Relaxed structures: ZnSnP2

In ZnSnP2, one Sn atom in 10 was replaced by B or Lu. All runs used one cell of 40 atoms, in which the atoms and the lattice relaxed.

B substituting for Sn in ZnSnP2 (I-42d), 1 in 10, relaxed in r2SCAN:
{"group": "I-4", "cell": {"a": 12.477, "c": 11.164}, "sites": [["B", "2d", 0, 0.5, 0.75], ["P", "8g", 0.0368, 0.3671, 0.6493], ["P", "8g", 0.0392, 0.855, 0.873], ["P", "8g", 0.0552, 0.3596, 0.1229], ["P", "8g", 0.065, 0.8429, 0.3796], ["P", "8g", 0.2465, 0.2512, 0.8785], ["Sn", "2b", 0, 0, 0.5], ["Sn", "8g", 0.0955, 0.1996, 0.251], ["Sn", "8g", 0.0978, 0.6928, 0.9897], ["Zn", "2a", 0, 0, 0], ["Zn", "2c", 0, 0.5, 0.25], ["Zn", "8g", 0.0958, 0.6952, 0.5115], ["Zn", "8g", 0.1005, 0.2093, 0.7484]]}

B substituting for Sn in ZnSnP2 (I-42d), 1 in 10, relaxed in PBEsol:
{"group": "I-4", "cell": {"a": 12.408, "c": 11.117}, "sites": [["B", "2d", 0, 0.5, 0.75], ["P", "8g", 0.0362, 0.3672, 0.6504], ["P", "8g", 0.0377, 0.8555, 0.8726], ["P", "8g", 0.0559, 0.3606, 0.1228], ["P", "8g", 0.0666, 0.8421, 0.3801], ["P", "8g", 0.2457, 0.2516, 0.8787], ["Sn", "2b", 0, 0, 0.5], ["Sn", "8g", 0.0951, 0.1994, 0.2511], ["Sn", "8g", 0.0977, 0.6927, 0.9894], ["Zn", "2a", 0, 0, 0], ["Zn", "2c", 0, 0.5, 0.25], ["Zn", "8g", 0.0952, 0.695, 0.5121], ["Zn", "8g", 0.101, 0.2096, 0.7479]]}

Lu substituting for Sn in ZnSnP2 (I-42d), 1 in 10, relaxed in r2SCAN:
{"group": "I-4", "cell": {"a": 12.649, "c": 11.373}, "sites": [["Lu", "2d", 0, 0.5, 0.75], ["P", "8g", 0.0417, 0.8535, 0.8765], ["P", "8g", 0.0475, 0.3364, 0.6179], ["P", "8g", 0.0541, 0.3581, 0.1256], ["P", "8g", 0.058, 0.8471, 0.3722], ["P", "8g", 0.2377, 0.2563, 0.8732], ["Sn", "2b", 0, 0, 0.5], ["Sn", "8g", 0.1019, 0.1997, 0.25], ["Sn", "8g", 0.1032, 0.6999, 0.0025], ["Zn", "2a", 0, 0, 0], ["Zn", "2c", 0, 0.5, 0.25], ["Zn", "8g", 0.0975, 0.2005, 0.7482], ["Zn", "8g", 0.0987, 0.7017, 0.4971]]}

Lu substituting for Sn in ZnSnP2 (I-42d), 1 in 10, relaxed in PBEsol:
{"group": "I-4", "cell": {"a": 12.578, "c": 11.326}, "sites": [["Lu", "2d", 0, 0.5, 0.75], ["P", "8g", 0.0408, 0.854, 0.8767], ["P", "8g", 0.0466, 0.3359, 0.618], ["P", "8g", 0.0548, 0.3592, 0.1256], ["P", "8g", 0.0594, 0.8467, 0.372], ["P", "8g", 0.2366, 0.2569, 0.8733], ["Sn", "2b", 0, 0, 0.5], ["Sn", "8g", 0.1019, 0.1997, 0.2501], ["Sn", "8g", 0.1032, 0.6999, 0.0026], ["Zn", "2a", 0, 0, 0], ["Zn", "2c", 0, 0.5, 0.25], ["Zn", "8g", 0.0971, 0.2007, 0.7485], ["Zn", "8g", 0.099, 0.7019, 0.4969]]}
